Relaxed structures: LaPtPdIn

In LaPtPdIn, one In atom in 8 was replaced by Ag or Cd. All runs used one cell of 32 atoms, in which the atoms and the lattice relaxed.

LaPtPdIn (R3m), relaxed in PBEsol:
{"group": "R3m", "cell": {"a": 4.618, "c": 14.037}, "sites": [["In", "3a", 0, 0, 0.5024], ["La", "3a", 0, 0, 0.0001], ["Pd", "3a", 0, 0, 0.787], ["Pt", "3a", 0, 0, 0.2144]]}

Ag substituting for In in LaPtPdIn (R3m), 1 in 8, relaxed in r2SCAN:
{"group": "R3m", "cell": {"a": 9.274, "c": 28.629}, "sites": [["Ag", "3a", 0, 0, 0.2544], ["In", "3a", 0, 0, 0.7559], ["In", "9b", 0.1668, 0.3335, 0.5831], ["In", "9b", 0.1669, 0.3337, 0.0834], ["La", "3a", 0, 0, 0.4997], ["La", "3a", 0, 0, 0.9983], ["La", "9b", 0.0008, 0.5004, 0.9996], ["La", "9b", 0.1714, 0.3428, 0.8339], ["Pd", "3a", 0, 0, 0.3944], ["Pd", "3a", 0, 0, 0.8901], ["Pd", "9b", 0.0016, 0.5008, 0.8952], ["Pd", "9b", 0.0021, 0.5011, 0.3946], ["Pt", "3a", 0, 0, 0.1051], ["Pt", "3a", 0, 0, 0.6068], ["Pt", "9b", 0.0012, 0.5006, 0.1069], ["Pt", "9b", 0.0043, 0.5021, 0.6068]]}

Ag substituting for In in LaPtPdIn (R3m), 1 in 8, relaxed in PBEsol:
{"group": "R3m", "cell": {"a": 9.22, "c": 28.02}, "sites": [["Ag", "3a", 0, 0, 0.2535], ["In", "3a", 0, 0, 0.7542], ["In", "9b", 0, 0.5, 0.2501], ["In", "9b", 0.1668, 0.3336, 0.0837], ["La", "3a", 0, 0, 0.5003], ["La", "3a", 0, 0, 0.9985], ["La", "9b", 0.003, 0.5015, 0.9997], ["La", "9b", 0.1711, 0.3421, 0.8339], ["Pd", "3a", 0, 0, 0.3945], ["Pd", "3a", 0, 0, 0.8904], ["Pd", "9b", 0.0013, 0.5007, 0.8944], ["Pd", "9b", 0.0018, 0.5009, 0.3936], ["Pt", "3a", 0, 0, 0.1052], ["Pt", "3a", 0, 0, 0.6078], ["Pt", "9b", 0.0005, 0.5003, 0.1077], ["Pt", "9b", 0.0028, 0.5014, 0.6071]]}

Cd substituting for In in LaPtPdIn (R3m), 1 in 8, relaxed in r2SCAN:
{"group": "R3m", "cell": {"a": 9.291, "c": 28.639}, "sites": [["Cd", "3a", 0, 0, 0.7491], ["In", "3a", 0, 0, 0.2487], ["In", "9b", 0.1667, 0.3335, 0.582], ["In", "9b", 0.1669, 0.3338, 0.0822], ["La", "3a", 0, 0, 0.0004], ["La", "3a", 0, 0, 0.4998], ["La", "9b", 0.0009, 0.5005, 0.4999], ["La", "9b", 0.1677, 0.3354, 0.3337], ["Pd", "3a", 0, 0, 0.1073], ["Pd", "3a", 0, 0, 0.6053], ["Pd", "9b", 0.0009, 0.5005, 0.1058], ["Pd", "9b", 0.1667, 0.3334, 0.9391], ["Pt", "3a", 0, 0, 0.3923], ["Pt", "3a", 0, 0, 0.8935], ["Pt", "9b", 0.0001, 0.5001, 0.8935], ["Pt", "9b", 0.168, 0.336, 0.7265]]}

Cd substituting for In in LaPtPdIn (R3m), 1 in 8, relaxed in PBEsol:
{"group": "R3m", "cell": {"a": 9.236, "c": 28.015}, "sites": [["Cd", "3a", 0, 0, 0.251], ["In", "3a", 0, 0, 0.7513], ["In", "9b", 0.0001, 0.5, 0.7512], ["In", "9b", 0.0004, 0.5002, 0.251], ["La", "3a", 0, 0, 0.5005], ["La", "3a", 0, 0, 0.9996], ["La", "9b", 0.0023, 0.5011, 0.9998], ["La", "9b", 0.1675, 0.3349, 0.8336], ["Pd", "3a", 0, 0, 0.3944], ["Pd", "3a", 0, 0, 0.8921], ["Pd", "9b", 0.0003, 0.5001, 0.3934], ["Pd", "9b", 0.1671, 0.3341, 0.227], ["Pt", "3a", 0, 0, 0.1067], ["Pt", "3a", 0, 0, 0.6083], ["Pt", "9b", 0.0021, 0.5011, 0.6073], ["Pt", "9b", 0.1668, 0.3335, 0.4406]]}
